Relaxed structures: Ge4C

In Ge4C, one Ge atom in 24 (site 3 of 4) was replaced by Al, As or Sb. All runs used one cell of 30 atoms, in which the atoms and the lattice relaxed.

Ge4C (R-3m), relaxed in PBEsol:
{"group": "R-3m", "cell": {"a": 3.713, "c": 46.077}, "sites": [["C", "6c", 0, 0, 0.424], ["Ge", "6c", 0, 0, 0.0261], ["Ge", "6c", 0, 0, 0.1771], ["Ge", "6c", 0, 0, 0.2302], ["Ge", "6c", 0, 0, 0.3808]]}

Al substituting for Ge (site 3 of 4) in Ge4C (R-3m), 1 in 24, relaxed in PBEsol:
30
Lattice="5.5194 -3.1866 0 -5.52 -3.1878 0 1.8396 -1.0621 -15.4948" pbc="T T T"
Ge 0.005 -4.253 -14.299
Ge 3.674 -4.252 -14.295
Ge -3.681 -4.244 -14.295
Ge -1.839 -5.311 -13.284
Ge 1.838 -5.311 -13.269
Ge 0 -2.126 -13.284
C -1.84 -5.312 -11.301
C 1.838 -5.311 -11.29
C 0 -2.126 -11.301
Ge -1.844 -3.185 -10.701
Ge 1.843 -3.184 -10.701
Ge 5.518 -3.192 -10.701
Ge -0.002 -6.35 -8.258
Ge -1.818 -3.2 -8.258
Ge 1.818 -3.198 -8.258
Ge 0 -4.25 -7.187
Ge -3.68 -4.249 -7.248
Ge 3.679 -4.25 -7.248
Ge 3.679 -4.249 -4.773
Ge 1.84 -1.062 -4.773
Al 0 -4.25 -4.708
C 1.868 -5.329 -4.219
C 0 -2.091 -4.22
C 3.65 -2.142 -4.22
Ge 1.86 -5.324 -2.243
Ge 0 -2.1 -2.243
Ge 3.659 -2.137 -2.243
Ge 0 -6.357 -1.199
Ge -1.825 -3.196 -1.202
Ge 1.825 -3.196 -1.199

Al substituting for Ge (site 3 of 4) in Ge4C (R-3m), 1 in 24, relaxed in r2SCAN:
30
Lattice="5.5399 -3.1985 -0.0001 -5.5405 -3.1995 0.0001 1.8466 -1.0662 -15.4565" pbc="T T T"
Ge -3.694 -4.26 -14.257
Ge 0.004 -4.268 -14.261
Ge 3.688 -4.267 -14.257
Ge -1.846 -5.331 -13.265
Ge 1.845 -5.331 -13.253
Ge 0 -2.134 -13.265
C -1.847 -5.331 -11.28
C 1.845 -5.331 -11.272
C 0 -2.133 -11.28
Ge -1.851 -3.197 -10.662
Ge 1.851 -3.195 -10.662
Ge 5.539 -3.204 -10.663
Ge -0.001 -6.377 -8.223
Ge -1.828 -3.21 -8.223
Ge 1.828 -3.208 -8.223
Ge 0 -4.266 -7.19
Ge 3.693 -4.265 -7.239
Ge 1.847 -1.066 -7.239
Ge 3.693 -4.265 -4.766
Ge 1.847 -1.066 -4.766
Al 0 -4.266 -4.716
C 1.868 -5.344 -4.201
C 0 -2.107 -4.202
C 3.672 -2.145 -4.202
Ge 1.863 -5.341 -2.226
Ge 0 -2.112 -2.226
Ge 3.676 -2.143 -2.226
Ge 0 -6.385 -1.199
Ge -1.835 -3.206 -1.202
Ge 1.835 -3.206 -1.199

As substituting for Ge (site 3 of 4) in Ge4C (R-3m), 1 in 24, relaxed in PBEsol:
30
Lattice="5.5655 -3.2132 -0.0059 -5.5958 -3.2658 0.0029 1.8671 -1.078 -15.2877" pbc="T T T"
Ge -3.745 -4.315 -14.102
Ge -0.007 -4.327 -14.12
Ge 3.679 -4.309 -14.108
Ge -1.879 -5.41 -13.13
Ge 1.841 -5.394 -13.086
Ge -0.005 -2.164 -13.13
C -1.868 -5.41 -11.143
C 1.845 -5.396 -11.109
C 0.001 -2.173 -11.143
Ge -0.026 -6.471 -10.546
Ge -1.849 -3.264 -10.533
Ge 1.841 -3.238 -10.546
Ge -0.02 -6.473 -8.105
Ge -1.839 -3.269 -8.077
Ge 1.845 -3.243 -8.105
Ge 3.72 -4.311 -7.162
Ge 1.873 -1.083 -7.159
Ge 0.02 -4.343 -7.061
Ge 3.694 -4.286 -4.727
Ge 1.839 -1.074 -4.724
As 0.092 -4.384 -4.579
C 2.024 -5.499 -4.204
C 3.422 -2.321 -4.175
C 0 -1.821 -4.172
Ge 1.863 -5.406 -2.228
Ge 3.661 -2.171 -2.244
Ge -0.009 -2.103 -2.241
Ge -0.034 -6.447 -1.224
Ge -1.838 -3.27 -1.247
Ge 1.816 -3.244 -1.224

As substituting for Ge (site 3 of 4) in Ge4C (R-3m), 1 in 24, relaxed in r2SCAN:
30
Lattice="5.5842 -3.224 -0.0128 -5.6216 -3.2889 0.0064 1.8877 -1.0898 -15.2678" pbc="T T T"
Ge -3.755 -4.35 -14.069
Ge -0.004 -4.354 -14.101
Ge 3.702 -4.331 -14.082
Ge -1.878 -5.445 -13.127
Ge 1.854 -5.426 -13.092
Ge 0.004 -2.186 -13.127
C -1.864 -5.447 -11.137
C 1.859 -5.43 -11.111
C 0.013 -2.196 -11.137
Ge -0.02 -6.514 -10.53
Ge -1.849 -3.289 -10.508
Ge 1.858 -3.26 -10.53
Ge -0.01 -6.527 -8.092
Ge 1.875 -3.262 -8.092
Ge -1.842 -3.293 -8.047
Ge 3.748 -4.336 -7.167
Ge 1.894 -1.099 -7.161
Ge 0.039 -4.379 -7.104
Ge 3.708 -4.295 -4.733
Ge 1.838 -1.086 -4.726
As 0.131 -4.432 -4.632
C 2.003 -5.513 -4.194
C 3.412 -2.345 -4.144
C 0.002 -1.804 -4.138
Ge 1.849 -5.424 -2.206
Ge 3.671 -2.176 -2.216
Ge -0.016 -2.113 -2.21
Ge -1.861 -3.282 -1.253
Ge -0.046 -6.482 -1.22
Ge 1.818 -3.254 -1.22

Sb substituting for Ge (site 3 of 4) in Ge4C (R-3m), 1 in 24, relaxed in PBEsol:
30
Lattice="5.6185 -3.2438 -0.0002 -5.6197 -3.2458 0.0001 1.8731 -1.0814 -15.3302" pbc="T T T"
Ge -3.747 -4.307 -14.139
Ge 0.017 -4.337 -14.142
Ge 3.727 -4.336 -14.139
Ge -1.873 -5.408 -13.173
Ge 0 -2.164 -13.173
Ge 1.872 -5.408 -13.125
C -1.871 -5.407 -11.184
C 0 -2.167 -11.184
C 1.87 -5.407 -11.149
Ge -1.869 -3.248 -10.589
Ge 1.871 -3.243 -10.589
Ge 5.616 -3.244 -10.589
Ge 5.616 -3.259 -8.14
Ge -1.882 -3.24 -8.14
Ge 1.884 -3.234 -8.14
Ge -3.746 -4.325 -7.177
Ge 0.002 -4.328 -7.219
Ge 3.744 -4.327 -7.177
Ge -3.747 -4.326 -4.727
Ge 3.744 -4.326 -4.727
Sb 0.002 -4.328 -4.566
C 2.161 -5.574 -4.166
C 3.455 -2.331 -4.167
C 0 -1.827 -4.167
Ge 1.932 -5.443 -2.202
Ge 3.684 -2.198 -2.204
Ge 0 -2.092 -2.204
Ge -0.002 -6.438 -1.218
Ge -1.829 -3.271 -1.22
Ge 1.828 -3.27 -1.218

Sb substituting for Ge (site 3 of 4) in Ge4C (R-3m), 1 in 24, relaxed in r2SCAN:
30
Lattice="5.6387 -3.2555 -0.0003 -5.6395 -3.2569 0.0002 1.8802 -1.0855 -15.316" pbc="T T T"
Ge 0.015 -4.35 -14.121
Ge -3.76 -4.325 -14.117
Ge 3.744 -4.35 -14.117
Ge -1.879 -5.427 -13.175
Ge 0 -2.173 -13.175
Ge 1.878 -5.426 -13.135
C -1.877 -5.426 -11.182
C 1.877 -5.426 -11.154
C 0 -2.174 -11.182
Ge -1.879 -3.257 -10.574
Ge 1.881 -3.253 -10.575
Ge 5.638 -3.259 -10.575
Ge 5.637 -3.278 -8.127
Ge -1.896 -3.247 -8.126
Ge 1.898 -3.243 -8.127
Ge 0.002 -4.343 -7.26
Ge -3.759 -4.341 -7.18
Ge 3.758 -4.342 -7.18
Ge 3.758 -4.341 -4.728
Ge 1.879 -1.085 -4.728
Sb 0.002 -4.343 -4.616
C 2.147 -5.581 -4.145
C 3.489 -2.327 -4.145
C 0.001 -1.858 -4.145
Ge 1.93 -5.456 -2.169
Ge 3.706 -2.201 -2.17
Ge 0 -2.11 -2.17
Ge -0.001 -6.472 -1.214
Ge -1.845 -3.277 -1.217
Ge 1.844 -3.276 -1.214
